Relaxed structures: Sr2MgRhO6

In Sr2MgRhO6, every Sr atom was replaced by Ca or Ba. Each began in the structure of Sr2MgRhO6, and the atoms and the lattice relaxed within its symmetry.

Sr2MgRhO6 (R-3), relaxed in PBEsol (VASP):
{"group": "R-3", "cell": {"a": 5.548, "c": 13.455}, "sites": [["Mg", "3a", 0, 0, 0], ["O", "18f", 0.0094, 0.4698, 0.2483], ["Rh", "3b", 0, 0, 0.5], ["Sr", "6c", 0, 0, 0.2499]]}

Ca2MgRhO6 (R-3), spin-polarized, relaxed in PBEsol (VASP):
{"group": "R-3", "cell": {"a": 5.488, "c": 13.011}, "sites": [["Ca", "6c", 0, 0, 0.2544], ["Mg", "3a", 0, 0, 0], ["O", "18f", 0.0144, 0.4277, 0.2501], ["Rh", "3b", 0, 0, 0.5]]}

Ba2MgRhO6 (Fm-3m), spin-polarized, not the ground state, relaxed in PBEsol (VASP):
{"group": "Fm-3m", "cell": {"a": 8.002}, "sites": [["Ba", "8c", 0.25, 0.25, 0.25], ["Mg", "4a", 0, 0, 0], ["O", "24e", 0, 0, 0.2588], ["Rh", "4b", 0, 0, 0.5]]}

Ca2MgRhO6 (R-3), held on the lattice of Sr2MgRhO6, spin-polarized, relaxed in r2SCAN (VASP):
{"group": "R-3", "cell": {"a": 5.561, "c": 13.539}, "sites": [["Ca", "6c", 0, 0, 0.2557], ["Mg", "3a", 0, 0, 0], ["O", "18f", 0.0166, 0.4319, 0.249], ["Rh", "3b", 0, 0, 0.5]]}

Ca2MgRhO6 (R-3), held on the lattice of Sr2MgRhO6, spin-polarized, relaxed in PBEsol (VASP):
{"group": "R-3", "cell": {"a": 5.547, "c": 13.455}, "sites": [["Ca", "6c", 0, 0, 0.2586], ["Mg", "3a", 0, 0, 0], ["O", "18f", 0.018, 0.4295, 0.2497], ["Rh", "3b", 0, 0, 0.5]]}
